Relaxed structures: SnS

In SnS, one Sn atom in 16 was replaced by Sb or Pb. All runs used one cell of 32 atoms, in which the atoms and the lattice relaxed.

Sb substituting for Sn in SnS (Pnma), 1 in 16, relaxed in r2SCAN (VASP):
32
Lattice="-0.0141 0 -8.9097 -0.007 -7.8645 -4.4549 -11.5595 0 -0.0194" pbc="T T T"
Sn -10.201 -6.881 -12.794
Sb -4.345 -6.881 -11.7
S -1.713 -6.881 -11.245
S -9.821 -4.91 -11.078
Sn -7.222 -4.919 -10.636
Sn -1.4 -4.902 -9.484
S -4.019 -4.921 -9.039
S -7.559 -6.881 -8.898
S -7.557 -2.952 -8.862
S -4.04 -0.91 -8.895
Sn -10.147 -6.881 -8.393
Sn -10.143 -2.955 -8.368
Sn -4.404 -6.881 -7.304
Sn -4.402 -2.983 -7.228
S -1.801 -6.881 -6.748
S -1.818 -2.986 -6.74
S -9.802 -4.924 -6.633
S -9.814 -0.988 -6.623
Sn -7.215 -0.98 -6.181
Sn -7.222 -4.936 -6.114
Sn -1.376 -4.944 -5.01
Sn -1.393 -0.996 -5.029
S -4.012 -0.978 -4.584
S -4.033 -4.988 -4.44
S -7.55 -2.946 -4.407
S -7.559 -6.881 -4.347
Sn -10.136 -2.943 -3.914
Sn -4.395 -2.916 -2.774
S -1.81 -2.912 -2.285
S -9.795 -0.975 -2.178
Sn -7.215 -0.963 -1.659
Sn -1.369 -0.955 -0.555

Sb substituting for Sn in SnS (Pnma), 1 in 16, relaxed in PBEsol (VASP) (doubtful: it relaxed to a cell whose proportions differ from the given one's by over 8%):
32
Lattice="-0.005 0 -8.2901 -0.0025 -7.9153 -4.1451 -11.3378 0 -0.0066" pbc="T T T"
Sb -4.25 -6.926 -10.702
S -1.654 -6.926 -10.477
S -9.666 -4.949 -10.267
Sn -7.045 -4.957 -10.019
Sn -1.34 -4.928 -8.656
Sn -1.336 -0.972 -8.66
S -3.987 -4.963 -8.458
S -4.004 -0.919 -8.306
S -7.356 -6.926 -8.216
S -7.35 -2.972 -8.199
Sn -9.975 -6.926 -7.941
Sn -9.964 -2.967 -7.925
Sn -4.344 -6.926 -6.645
Sn -4.337 -2.959 -6.588
S -1.724 -6.926 -6.322
S -1.729 -2.995 -6.314
S -9.655 -4.949 -6.123
S -9.663 -0.987 -6.122
Sn -7.043 -0.979 -5.874
Sn -7.045 -4.955 -5.841
Sn -1.334 -4.964 -4.515
Sn -1.338 -1.008 -4.511
S -3.984 -0.973 -4.313
S -4.001 -5.017 -4.161
S -7.347 -2.965 -4.054
S -7.349 -6.926 -4.022
Sn -9.984 -6.926 -3.769
Sn -9.961 -2.97 -3.78
Sn -4.335 -2.977 -2.443
S -1.727 -2.941 -2.169
S -9.653 -0.988 -1.978
Sn -7.042 -0.981 -1.696

Sb substituting for Sn in SnS (Pnma), 1 in 16, relaxed in LDA (CP2K):
32
Lattice="-0.0058 0 -8.3705 -0.0029 -7.8227 -4.1852 -11.1705 0 -0.0081" pbc="T T T"
Sb -4.231 -6.845 -10.893
S -1.609 -6.845 -10.605
S -9.532 -4.889 -10.352
Sn -6.934 -4.891 -10.035
Sn -1.3 -4.876 -8.834
Sn -1.301 -0.962 -8.824
S -3.925 -4.904 -8.543
S -3.953 -0.925 -8.423
S -7.246 -6.845 -8.287
S -7.24 -2.935 -8.263
Sn -9.847 -6.845 -7.933
Sn -9.84 -2.935 -7.919
Sn -4.289 -6.845 -6.78
Sn -4.29 -2.943 -6.734
S -1.684 -6.845 -6.392
S -1.695 -2.958 -6.39
S -9.517 -4.892 -6.167
S -9.529 -0.978 -6.167
Sn -6.922 -4.902 -5.812
Sn -6.931 -0.976 -5.85
Sn -1.298 -4.905 -4.638
Sn -1.297 -0.991 -4.649
S -3.922 -0.963 -4.357
S -3.951 -4.942 -4.237
S -7.237 -2.932 -4.078
S -7.236 -6.845 -4.038
Sn -9.862 -6.845 -3.724
Sn -9.838 -2.932 -3.734
Sn -4.287 -2.924 -2.549
S -1.692 -2.909 -2.205
S -9.514 -0.975 -1.982
Sn -6.919 -0.965 -1.627

Pb substituting for Sn in SnS (Pnma), 1 in 16, relaxed in r2SCAN (VASP):
32
Lattice="0.0067 0 -9.0772 0.0033 -7.9357 -4.5386 -11.4242 0 0.0089" pbc="T T T"
Sn -10.027 -6.944 -13.012
Pb -4.379 -6.944 -11.9
S -1.656 -6.944 -11.39
S -9.676 -4.954 -11.29
Sn -7.134 -4.945 -10.713
Sn -1.355 -4.97 -9.687
S -3.968 -1.058 -9.175
S -3.937 -4.994 -9.135
S -7.477 -6.944 -9.008
S -7.461 -2.977 -9.021
Sn -10.047 -2.985 -8.464
Sn -10.051 -6.944 -8.441
Sn -4.288 -6.944 -7.39
Sn -4.299 -2.994 -7.432
S -1.723 -2.968 -6.864
S -1.727 -6.944 -6.837
S -9.68 -0.997 -6.752
S -9.673 -4.959 -6.74
Sn -7.092 -4.962 -6.206
Sn -7.137 -1.007 -6.174
Sn -1.407 -4.943 -5.127
Sn -1.358 -0.982 -5.148
S -3.971 -4.894 -4.636
S -3.941 -0.957 -4.597
S -7.438 -6.944 -4.487
S -7.465 -2.975 -4.483
Sn -10.05 -2.966 -3.925
Sn -4.302 -2.957 -2.893
S -1.727 -2.984 -2.326
S -9.677 -0.993 -2.202
Sn -7.095 -0.99 -1.667
Sn -1.41 -1.008 -0.588

Pb substituting for Sn in SnS (Pnma), 1 in 16, relaxed in PBEsol (VASP) (doubtful: it relaxed to a cell whose proportions differ from the given one's by over 8%):
32
Lattice="0.0029 0 -8.4575 0.0014 -7.9913 -4.2287 -11.1633 0 0.0037" pbc="T T T"
Pb -4.303 -6.992 -11.001
S -1.567 -6.992 -10.665
S -9.522 -4.987 -10.472
Sn -6.947 -4.958 -10.1
Sn -1.312 -5.008 -8.912
Sn -1.333 -1.012 -8.905
S -3.924 -1.059 -8.608
S -3.916 -5.013 -8.539
S -7.234 -6.992 -8.361
S -7.239 -2.986 -8.359
Sn -9.837 -6.992 -7.992
Sn -9.852 -3.004 -8.002
Sn -4.226 -6.992 -6.758
Sn -4.239 -3.006 -6.796
S -1.629 -6.992 -6.428
S -1.632 -2.982 -6.44
S -9.51 -4.995 -6.243
S -9.523 -1.006 -6.244
Sn -6.907 -5.006 -5.898
Sn -6.948 -1.035 -5.872
Sn -1.335 -4.981 -4.676
Sn -1.314 -0.985 -4.683
S -3.925 -4.934 -4.379
S -3.918 -0.98 -4.31
S -7.22 -6.992 -4.138
S -7.24 -3.007 -4.13
Sn -9.844 -6.992 -3.772
Sn -9.853 -2.99 -3.774
Sn -4.24 -2.987 -2.568
S -1.634 -3.012 -2.212
S -9.512 -0.998 -2.015
Sn -6.908 -0.988 -1.67

Pb substituting for Sn in SnS (Pnma), 1 in 16, relaxed in LDA (CP2K):
32
Lattice="0.0028 0 -8.5383 0.0014 -7.8848 -4.2691 -10.9817 0 0.0039" pbc="T T T"
Pb -4.241 -6.899 -11.177
S -1.548 -6.899 -10.77
S -9.367 -4.921 -10.565
Sn -6.806 -4.903 -10.139
Sn -1.273 -4.938 -9.054
Sn -1.295 -0.996 -9.048
S -3.871 -1.037 -8.685
S -3.861 -4.946 -8.634
S -7.111 -6.899 -8.431
S -7.11 -2.951 -8.433
Sn -9.698 -6.899 -8.006
Sn -9.707 -2.964 -8.017
Sn -4.184 -6.899 -6.9
Sn -4.193 -2.962 -6.926
S -1.603 -6.899 -6.495
S -1.602 -2.946 -6.506
S -9.363 -4.929 -6.294
S -9.368 -0.992 -6.296
Sn -6.774 -4.935 -5.893
Sn -6.808 -1.01 -5.87
Sn -1.296 -4.918 -4.779
Sn -1.274 -0.976 -4.785
S -3.872 -4.877 -4.415
S -3.862 -0.968 -4.365
S -7.093 -6.899 -4.171
S -7.112 -2.963 -4.164
Sn -9.701 -6.899 -3.746
Sn -9.709 -2.95 -3.748
Sn -4.194 -2.952 -2.657
S -1.603 -2.967 -2.237
S -9.364 -0.985 -2.024
Sn -6.775 -0.979 -1.624
